Computed properties of Ga2AlBSb4 (I-42m)

Ga2AlBSb4 was modelled from Ga2AlBP4 (I-42m; itself made from GaP by substitution) by replacing P by Sb.

How was it computed?
r2SCAN: meta-GGA DFT (our DFT code), gave the structure
HSE06: hybrid DFT (our DFT code), at the r2SCAN geometry

Computing times, on virtual CPUs of a shared AMD EPYC server
Method | k-points | One run
r2SCAN (our DFT code) | 7×7×7 | 77 s on 1 CPU
r2SCAN-L (VASP) | 7×7×7 | not given
r2SCAN+SOC (our DFT code) | 7×7×7 | 95 s on 2 CPUs
HSE06 (our DFT code) | 4×4×4 | 83 s on 2 CPUs
DD-r2SCANH (VASP) | 4×4×4 | not given
One run is the wall time to compute the 8-atom cell from scratch, at fixed geometry with those k-points, plus any analysis of its bands, orbitals and charges, which differs between methods. One run of DD-r2SCANH (VASP) leaves out the run for its permittivity.

Spin-orbit coupling is left out of the properties listed below, though the crystal holds Sb. For the thermal conductivity, force constants were fitted to randomly displaced supercells, with k-meshes of their own, for the phonons' Boltzmann equation with three-phonon, four-phonon and isotope scattering. The crystal is perfect, ordered and at its 0 K volume, and conduction and scattering by electrons are left out. With r2SCAN or PBEsol, half of about 90 measured crystals came within a fifth and nine in ten within a factor of 2, not counting the softest and most anharmonic, for which no value is given. A random alloy can conduct several times less than an ordered one, and tens of times less if its masses differ widely. A learned potential lacks long-range dipole forces, and is typically 10 to 25% from DFT.

What does the calculation predict?
Property | Method and value
Band gap (eV) | r2SCAN gives 0.71, HSE06 gives 1.02
Formation energy (eV/atom) | r2SCAN gives −0.040
Volume per atom (Å³) | r2SCAN gives 25.94
Mean lattice thermal conductivity at 300 K (W/(m K)) | r2SCAN gives 34.9

In r2SCAN the gap is indirect; the valence edge is mainly Sb p; the conduction edge is mainly Sb p and Ga s. PBEsol in our DFT code disagrees on the band gap, giving 0.41 eV. PBEsol+D3(BJ) in the program Quantum ESPRESSO disagrees on the band gap, giving 0.45 eV.

What is known of its stability?
At 0 K, r2SCAN finds no imaginary vibration at the zone centre.

Where are the atoms?
{"space_group": "I-42m (No. 121)", "abc_angstrom": [5.945, 5.945, 11.742], "angles": [90, 90, 90], "sites": [["B", "2a", 0, 0, 0], ["Al", "2b", 0, 0, 0.5], ["Sb", "8i", 0.2233, 0.2233, 0.1162], ["Ga", "4d", 0, 0.5, 0.25]]}